Relaxed structures: Ga

A uniaxial stress strained pure Ga along [111]. Positive strain is tensile. The atoms and the rest of the lattice relaxed, so that the only stress is the imposed one.

Ga (I-43d), unstable to distortion according to a learned potential, relaxed in r2SCAN (VASP):
{"group": "I-43d", "cell": {"a": 5.979}, "sites": [["Ga", "12a", 0, 0.25, 0.375]]}

Ga (I-43d), -1.6% uniaxial strain along [111], relaxed in r2SCAN (VASP):
{"group": "R3c", "cell": {"a": 8.514, "c": 5.096}, "sites": [["Ga", "18b", 0.1609, 0.4653, "1/12"]]}

Ga (I-43d), -1.6% uniaxial strain along [111], relaxed in PBEsol (GPAW):
{"group": "R3c", "cell": {"a": 8.524, "c": 5.097}, "sites": [["Ga", "18b", 0.1605, 0.4653, "1/12"]]}

Ga (I-43d), -0.8% uniaxial strain along [111], relaxed in r2SCAN (VASP):
{"group": "R3c", "cell": {"a": 8.485, "c": 5.137}, "sites": [["Ga", "18b", 0.1643, 0.4612, "1/12"]]}

Ga (I-43d), -0.8% uniaxial strain along [111], relaxed in PBEsol (GPAW):
{"group": "R3c", "cell": {"a": 8.493, "c": 5.139}, "sites": [["Ga", "18b", 0.1631, 0.4622, "1/12"]]}

Ga (I-43d), +0.8% uniaxial strain along [111], relaxed in r2SCAN (VASP):
{"group": "R3c", "cell": {"a": 8.429, "c": 5.22}, "sites": [["Ga", "18b", 0.1686, 0.4559, "1/12"]]}

Ga (I-43d), +0.8% uniaxial strain along [111], relaxed in PBEsol (GPAW):
{"group": "R3c", "cell": {"a": 8.431, "c": 5.222}, "sites": [["Ga", "18b", 0.1697, 0.4553, "1/12"]]}

Ga (I-43d), +1.6% uniaxial strain along [111], relaxed in r2SCAN (VASP):
{"group": "R3c", "cell": {"a": 8.404, "c": 5.261}, "sites": [["Ga", "18b", 0.1718, 0.4527, "1/12"]]}

Ga (I-43d), +1.6% uniaxial strain along [111], relaxed in PBEsol (GPAW):
{"group": "R3c", "cell": {"a": 8.409, "c": 5.263}, "sites": [["Ga", "18b", 0.1716, 0.4534, "1/12"]]}

Ga (I-43d), +1.6% uniaxial strain along [111], other dimensions held, relaxed in r2SCAN (VASP):
{"group": "R3c", "cell": {"a": 8.456, "c": 5.261}, "sites": [["Ga", "18b", 0.1684, 0.4557, "1/12"]]}

Ga (I-43d), +1.6% uniaxial strain along [111], other dimensions held, relaxed in PBEsol (GPAW):
{"group": "R3c", "cell": {"a": 8.459, "c": 5.263}, "sites": [["Ga", "18b", 0.1694, 0.4551, "1/12"]]}
